Relaxed structures: ZnFePO5

One point defect at a time was put into ZnFePO5: O vacancy (site 2 of 5); Fe vacancy (site 1 of 2). The perfect cell has 32 atoms. Its lattice was held, and the atoms relaxed.

ZnFePO5 (P-1), spin-polarized, relaxed in r2SCAN:
{"group": "P-1", "cell": {"a": 5.448, "b": 5.45, "c": 7.002, "alpha": 108.12, "beta": 108.12, "gamma": 95.12}, "sites": [["Fe", "1d", 0.5, 0, 0], ["Fe", "1f", 0.5, 0, 0.5], ["O", "2i", 0.1657, 0.6962, 0.3538], ["O", "2i", 0.194, 0.6683, 0.8533], ["O", "2i", 0.2307, 0.2363, 0.922], ["O", "2i", 0.2693, 0.2742, 0.5809], ["O", "2i", 0.4197, 0.0808, 0.2502], ["P", "2i", 0.141, 0.3618, 0.7506], ["Zn", "2i", 0.1911, 0.314, 0.2502]]}

ZnFePO5 (P-1), spin-polarized, relaxed in HSE06:
{"group": "P-1", "cell": {"a": 5.456, "b": 5.456, "c": 7.045, "alpha": 108.25, "beta": 108.25, "gamma": 94.69}, "sites": [["Fe", "1d", 0.5, 0, 0], ["Fe", "1f", 0.5, 0, 0.5], ["O", "2i", 0.164, 0.6965, 0.3524], ["O", "2i", 0.1956, 0.6652, 0.8523], ["O", "2i", 0.2313, 0.2341, 0.9201], ["O", "2i", 0.2687, 0.2707, 0.5816], ["O", "2i", 0.4194, 0.0806, 0.25], ["P", "2i", 0.1415, 0.3598, 0.7503], ["Zn", "2i", 0.189, 0.3134, 0.2493]]}

A neutral O vacancy (site 2 of 5) in ZnFePO5 (P-1), 32-atom cell, spin-polarized, relaxed in r2SCAN:
31
Lattice="-4.9521 -5.4377 -0.0296 3.257 -2.3925 6.2171 -2.6878 3.0244 6.2149" pbc="T T T"
O -3.115 -2.561 1.077
O -0.967 -0.422 1.876
O -0.654 -2.924 2.325
Zn -4.043 -2.843 2.893
P -0.934 -1.522 2.944
O -2.952 -4.414 3.028
O -2.217 -1.536 3.776
O 0.371 -1.372 3.791
Fe -3.187 -5.6 4.426
Fe -3.512 -0.052 4.567
O -4.304 -4.029 5.3
O -1.901 1.113 5.283
O -1.23 -3.801 5.546
Zn -2.749 -2.826 6.045
O -3.033 -6.459 6.067
P -5.614 -4.077 6.145
O -3.589 -1.133 6.085
P 0.109 -3.671 6.34
O -5.91 -2.666 6.718
O -0.501 0.288 7.26
Fe 0.912 -1.397 7.636
Fe -4.663 -1.222 7.62
O -3.327 -2.87 8.069
O -2.808 -5.32 8.583
O -0.217 -1.523 9.127
Zn -1.443 -0.101 9.093
P -3.108 -3.925 9.174
O -1.796 -3.651 9.963
O -4.351 -3.954 10.097
O -1.381 -0.862 11.518
Zn 0.363 0.465 12.067

A neutral O vacancy (site 2 of 5) in ZnFePO5 (P-1), 32-atom cell, spin-polarized, relaxed in PBEsol (doubtful):
31
Lattice="-4.9368 -5.4226 -0.0712 3.2954 -2.382 6.1367 -2.6803 3.0647 6.1346" pbc="T T T"
O -3.051 -2.403 1.102
O -0.927 -0.483 1.794
O -2.971 -4.398 2.932
Zn -4.044 -2.807 2.867
P -0.911 -1.57 2.883
O -2.204 -1.547 3.725
O 0.397 -1.401 3.733
Fe -3.194 -5.587 4.304
Fe -3.412 -0.031 4.479
O -4.252 -3.965 5.188
O -1.862 1.131 5.166
O -1.09 -3.482 5.541
O -3.05 -6.446 5.961
P -5.585 -4.014 6.021
Zn -2.763 -2.78 5.966
O -3.613 -1.066 5.975
P 0.257 -3.529 6.29
O -5.904 -2.583 6.563
O -0.493 0.352 7.195
Fe 0.925 -1.418 7.491
Fe -4.631 -1.173 7.511
O -3.352 -2.87 7.915
O -2.818 -5.359 8.387
O -3.304 0.061 8.457
O -0.172 -1.568 8.919
P -3.112 -3.959 8.996
Zn -1.345 -0.039 9.025
O -1.793 -3.675 9.781
O -4.366 -3.984 9.928
O -1.272 -0.689 11.356
Zn 0.436 0.529 11.942

A neutral O vacancy (site 2 of 5) in ZnFePO5 (P-1), 32-atom cell, spin-polarized, relaxed in HSE06:
31
Lattice="-4.9786 -5.4655 -0.0224 3.2483 -2.3894 6.2498 -2.684 3.0149 6.2473" pbc="T T T"
O -3.138 -2.592 1.096
O -0.974 -0.408 1.909
O -0.701 -2.912 2.348
Zn -4.137 -2.928 2.842
P -0.926 -1.505 2.973
O -2.987 -4.437 3.054
O 0.417 -1.385 3.758
O -2.164 -1.486 3.853
Fe -3.205 -5.633 4.456
Fe -3.51 -0.076 4.59
O -4.329 -4.088 5.349
O -1.902 1.119 5.325
O -1.241 -3.812 5.611
O -3.08 -6.511 6.096
Zn -2.77 -2.839 6.069
O -3.622 -1.154 6.118
P -5.636 -4.12 6.188
P 0.1 -3.695 6.397
O -5.911 -2.719 6.776
O -0.518 0.253 7.275
Fe 0.893 -1.409 7.676
Fe -4.673 -1.244 7.674
O -3.344 -2.862 8.127
O -2.889 -5.319 8.621
Zn -1.484 -0.138 9.083
P -3.127 -3.919 9.225
O -0.232 -1.522 9.191
O -1.784 -3.687 9.966
O -4.332 -3.914 10.184
O -1.396 -0.917 11.614
Zn 0.356 0.447 12.13

A neutral Fe vacancy (site 1 of 2) in ZnFePO5 (P-1), 32-atom cell, spin-polarized, relaxed in r2SCAN:
{"group": "P-1", "cell": {"a": 7.355, "b": 7.415, "c": 7.416, "alpha": 65.68, "beta": 86.51, "gamma": 86.53}, "sites": [["Fe", "1b", 0, 0, 0.5], ["Fe", "2i", 0.2454, 0.7416, 0.2635], ["O", "2i", 0.0059, 0.6437, 0.2815], ["O", "2i", 0.0341, 0.2833, 0.3282], ["O", "2i", 0.1364, 0.9599, 0.3065], ["O", "2i", 0.1854, 0.4656, 0.918], ["O", "2i", 0.2326, 0.9835, 0.6383], ["O", "2i", 0.2578, 0.5892, 0.5622], ["O", "2i", 0.2999, 0.9723, 0.9803], ["O", "2i", 0.3572, 0.5601, 0.2211], ["O", "2i", 0.4844, 0.1802, 0.6677], ["O", "2i", 0.4862, 0.1915, 0.199], ["P", "2i", 0.0951, 0.5308, 0.7204], ["P", "2i", 0.3758, 0.9875, 0.7739], ["Zn", "2i", 0.2338, 0.2033, 0.1028], ["Zn", "2i", 0.4934, 0.6676, 0.6271]]}

A neutral Fe vacancy (site 1 of 2) in ZnFePO5 (P-1), 32-atom cell, spin-polarized, relaxed in PBEsol:
{"group": "P-1", "cell": {"a": 7.334, "b": 7.362, "c": 7.363, "alpha": 66.61, "beta": 85.94, "gamma": 85.98}, "sites": [["Fe", "1b", 0, 0, 0.5], ["Fe", "2i", 0.244, 0.7423, 0.2619], ["O", "2i", 0.006, 0.6449, 0.2848], ["O", "2i", 0.0357, 0.2824, 0.3252], ["O", "2i", 0.1366, 0.9566, 0.3093], ["O", "2i", 0.1845, 0.4631, 0.9194], ["O", "2i", 0.232, 0.9864, 0.6369], ["O", "2i", 0.2598, 0.5878, 0.5612], ["O", "2i", 0.2992, 0.9744, 0.9828], ["O", "2i", 0.3561, 0.5579, 0.218], ["O", "2i", 0.4842, 0.1842, 0.6689], ["O", "2i", 0.4844, 0.1905, 0.2015], ["P", "2i", 0.095, 0.5303, 0.7204], ["P", "2i", 0.376, 0.9903, 0.7731], ["Zn", "2i", 0.2339, 0.2025, 0.1042], ["Zn", "2i", 0.4954, 0.6657, 0.6243]]}

A neutral Fe vacancy (site 1 of 2) in ZnFePO5 (P-1), 32-atom cell, spin-polarized, relaxed in HSE06:
{"group": "P-1", "cell": {"a": 7.393, "b": 7.438, "c": 7.438, "alpha": 65.29, "beta": 86.61, "gamma": 86.61}, "sites": [["Fe", "1b", 0, 0, 0.5], ["Fe", "2i", 0.2455, 0.7393, 0.2676], ["O", "2i", 0.0091, 0.6397, 0.2819], ["O", "2i", 0.03, 0.2804, 0.33], ["O", "2i", 0.1364, 0.9593, 0.308], ["O", "2i", 0.1842, 0.4635, 0.9176], ["O", "2i", 0.2322, 0.9863, 0.6397], ["O", "2i", 0.2572, 0.5883, 0.5632], ["O", "2i", 0.301, 0.9725, 0.9799], ["O", "2i", 0.3567, 0.5625, 0.2243], ["O", "2i", 0.486, 0.1788, 0.6676], ["O", "2i", 0.4884, 0.1912, 0.1977], ["P", "2i", 0.0945, 0.5315, 0.7202], ["P", "2i", 0.3756, 0.988, 0.7742], ["Zn", "2i", 0.238, 0.1987, 0.0974], ["Zn", "2i", 0.491, 0.6705, 0.6279]]}
